BaCo6As2 (P4/mmm)

BaCo6As2 was derived from BaCu6As2 (P4/mmm) by replacing Cu by Co.

How was it computed?
The geometry is from PBEsol (VASP, 520 eV cutoff) under symmetry constraints. Single-point runs followed with the hybrid HSE06 (VASP) and r2SCAN (VASP). Values from the machine-learned potential PET-OMat-S follow a separate relaxation.

Computing times, on virtual CPUs of a shared Intel Xeon server
Method | k-points | One run
PBEsol (VASP) | 8×8×4 | not given
r2SCAN (VASP) | 8×8×4 | not given
HSE06 (VASP) | 8×8×4 | not given
PET-OMat-S | n/a | under 1 s on 1 CPU
PBEsol+DMFT (w2dynamics) | 10×10×4 | 12 min on 8 CPUs
One run is the wall time to compute the 9-atom cell from scratch, at fixed geometry with those k-points, plus any analysis of its bands, orbitals and charges, which differs between methods. HSE06 (VASP) takes its exact exchange from every second k-point along each axis. DMFT's k-points and times are for primitive cells, which can have fewer atoms, and one run covers its bands and all the iterations of its loop.

The cell's proportions changed by 29% as it relaxed. Optical values are for the mean permittivity over polarisations, from direct transitions, broadened by 0.1 eV or more, and lack excitons, local fields and phonons. They have a k-mesh of their own (12×12×6), which can leave them a few per cent off. Free electrons have Gaussian fillings of 0.2 eV here, and an assumed damping of 0.1 eV. In tests on known metals, the reflectance of orange or red light was typically 5 points off, but up to 30 in coloured ones such as copper and gold. In tests on known crystals, the index and extinction at 193 nm were typically 0.1 off, and at times 0.6. HSE06 tends to make a metal's bands too wide and its moments too large, so a GGA is often nearer to measurement. Bulk BaCo6As2 was computed with parallel spins. At its relaxed geometry under PBEsol, one antiparallel start ends within 15 meV per magnetic atom, so the true order is left open.

What does the calculation predict?
Property | Method and value
Formation energy (eV/atom) | PBEsol gives −0.262, PET-OMat-S gives −0.218
Spin moment per atom (μB) | PBEsol gives 0.79, HSE06 gives 1.26, r2SCAN gives 1.08
Volume per atom (Å³) | PBEsol gives 14.86, PET-OMat-S gives 15.86
Reflectance at 589 nm (%) | PBEsol gives 59.4
Refractive index at 589 nm | PBEsol gives 2.62
Extinction coefficient at 193 nm | PBEsol gives 1.96
Bulk modulus (GPa) | PET-OMat-S gives 85

It has no band gap in PBEsol, and the states at the Fermi level are mainly Co d. It has none in HSE06 either. Dynamical mean-field theory (PBEsol+DMFT in w2dynamics; U = 7.3 eV and J = 0.88 eV on Co d; a static U of 2 eV on As p) describes the paramagnet at 600 K. Such results depend on U and J, and some true Mott insulators stay metals. The paramagnet is a metal whose quasiparticles are damped, so its mass enhancement is rough. It has a mass enhancement of 2.4 and unscreened d moments of up to 1.1 μB.

What is known of its stability?
At 0 K, PET-OMat-S finds no imaginary vibration in a supercell of 36 atoms.

Where are the atoms?
The crystal is tetragonal, P4/mmm (No. 123), with a = 3.689 Å, c = 9.824 Å. Its sites are Co 1b (0, 0, 1/2), 1d (1/2, 1/2, 1/2), 4i (0, 1/2, 0.342); As 2h (1/2, 1/2, 0.200); Ba 1a (0, 0, 0).